Relaxed structures: Mg2PN3

The amount of Cd in Mg2PN3 was varied, by putting it in place of one P atom in cells of 48 and 24 atoms. In each cell the atoms and the lattice relaxed.

Cd substituting for P in Mg2PN3 (Cmc21), 12.5% Cd, spin-polarized, relaxed in r2SCAN:
48
Lattice="0 5.6755 4.819 0 -5.681 4.8257 9.8196 0 0" pbc="T T T"
Mg 1.493 -0.923 2.335
Mg 8.327 -0.923 2.335
P 0 1.926 2.311
Mg 3.304 1.898 2.316
Mg 6.516 1.898 2.316
Cd 4.91 -0.954 2.44
N 1.372 1.133 2.665
N 8.447 1.133 2.665
N 3.121 -1.9 2.854
N 6.698 -1.9 2.854
N 0 3.451 3.026
N 0 -2.236 3.051
N 4.91 1.009 3.174
P 4.91 -4.828 4.662
P 0 -1.931 4.728
P 0 3.746 4.707
Mg 3.285 3.779 4.704
Mg 6.535 3.779 4.704
Mg 1.592 -4.739 4.78
Mg 8.227 -4.739 4.78
Mg 1.621 0.954 4.808
Mg 8.199 0.954 4.808
P 4.91 1.058 4.798
Mg 3.287 -1.903 4.933
Mg 6.533 -1.903 4.933
N 1.363 4.561 5.033
N 8.456 4.561 5.033
N 3.538 -4.024 5.052
N 6.281 -4.024 5.052
N 1.346 -1.11 5.105
N 8.474 -1.11 5.105
N 4.91 4.955 5.128
N 3.509 1.789 5.216
N 6.31 1.789 5.216
N 0 -3.47 5.446
N 4.91 -0.555 5.401
N 0 2.218 5.45
P 4.91 -0.888 7.07
P 0 1.904 7.139
Mg 1.572 -0.953 7.212
Mg 8.247 -0.953 7.212
Mg 3.238 1.815 7.281
Mg 6.581 1.815 7.281
N 3.519 -1.704 7.362
N 6.3 -1.704 7.362
N 1.338 1.073 7.493
N 8.481 1.073 7.493
N 4.91 0.642 7.78

Cd substituting for P in Mg2PN3 (Cmc21), 12.5% Cd, spin-polarized, relaxed in PBEsol:
48
Lattice="0 5.6905 4.8122 0 -5.6945 4.8171 9.8369 0 0" pbc="T T T"
Mg 1.502 -0.922 2.349
Mg 8.335 -0.922 2.349
P 0 1.934 2.311
Mg 3.314 1.91 2.32
Mg 6.523 1.91 2.32
Cd 4.918 -0.976 2.414
N 1.378 1.139 2.662
N 8.459 1.139 2.662
N 3.14 -1.909 2.82
N 6.696 -1.909 2.82
N 0 -2.239 3.048
N 0 3.463 3.024
N 4.918 0.985 3.156
P 4.918 -4.829 4.647
P 0 -1.931 4.726
P 0 3.76 4.706
Mg 3.29 3.788 4.727
Mg 6.547 3.788 4.727
Mg 1.596 -4.746 4.78
Mg 8.24 -4.746 4.78
Mg 1.619 0.956 4.803
P 4.918 1.041 4.783
Mg 8.217 0.956 4.803
Mg 3.286 -1.905 4.895
Mg 6.551 -1.905 4.895
N 3.543 -4.025 5.04
N 6.294 -4.025 5.04
N 1.367 4.579 5.032
N 8.47 4.579 5.032
N 1.348 -1.104 5.102
N 8.489 -1.104 5.102
N 4.918 4.978 5.103
N 3.513 1.78 5.192
N 6.323 1.78 5.192
N 0 -3.475 5.437
N 4.918 -0.569 5.392
N 0 2.228 5.443
P 4.918 -0.894 7.067
P 0 1.914 7.133
Mg 1.579 -0.955 7.208
Mg 8.257 -0.955 7.208
Mg 3.247 1.822 7.266
Mg 6.59 1.822 7.266
N 3.523 -1.708 7.365
N 6.314 -1.708 7.365
N 1.342 1.077 7.483
N 8.494 1.077 7.483
N 4.918 0.651 7.757

Cd substituting for P in Mg2PN3 (Cmc21), 25% Cd, spin-polarized, relaxed in r2SCAN:
24
Lattice="0 -5.6773 -0.017 4.9168 2.8535 5.0215 -4.9168 2.8535 5.0215" pbc="T T T"
N 0 -3.412 0.659
P 0 -3.705 2.355
Mg -1.524 -0.921 2.45
Mg 1.524 -0.921 2.45
N -1.366 1.134 2.693
N 1.366 1.134 2.693
N 0 -2.164 3.101
P 0 -1.959 4.818
Mg -1.629 0.968 4.825
Mg 1.629 0.968 4.825
Mg -3.286 -1.873 5.09
Mg 3.286 -1.873 5.09
N -1.325 -1.097 5.273
N 1.325 -1.097 5.273
N 0 2.154 5.32
N -3.516 1.747 5.415
N 3.516 1.747 5.415
Mg -1.609 -0.964 7.401
Mg 1.609 -0.964 7.401
Cd 0 1.898 7.447
N -1.755 0.943 8.041
N 1.755 0.943 8.041
N 0 3.807 8.369
P 0 3.874 10.006

Cd substituting for P in Mg2PN3 (Cmc21), 25% Cd, spin-polarized, relaxed in PBEsol:
24
Lattice="0 -5.7001 -0.013 4.9206 2.8614 4.9969 -4.9206 2.8614 4.9969" pbc="T T T"
N 0 -3.43 0.651
P 0 -3.725 2.348
Mg -1.534 -0.927 2.462
Mg 1.534 -0.927 2.462
N -1.369 1.133 2.68
N 1.369 1.133 2.68
N 0 -2.178 3.079
P 0 -1.964 4.791
Mg -1.627 0.977 4.822
Mg 1.627 0.977 4.822
Mg -3.289 -1.892 5.059
Mg 3.289 -1.892 5.059
N -1.331 -1.094 5.234
N 1.331 -1.094 5.234
N 0 2.175 5.3
N -3.516 1.748 5.394
N 3.516 1.748 5.394
Mg -1.612 -0.974 7.366
Mg 1.612 -0.974 7.366
Cd 0 1.898 7.427
N -1.74 0.935 7.988
N 1.74 0.935 7.988
N 0 3.82 8.321
P 0 3.877 9.962
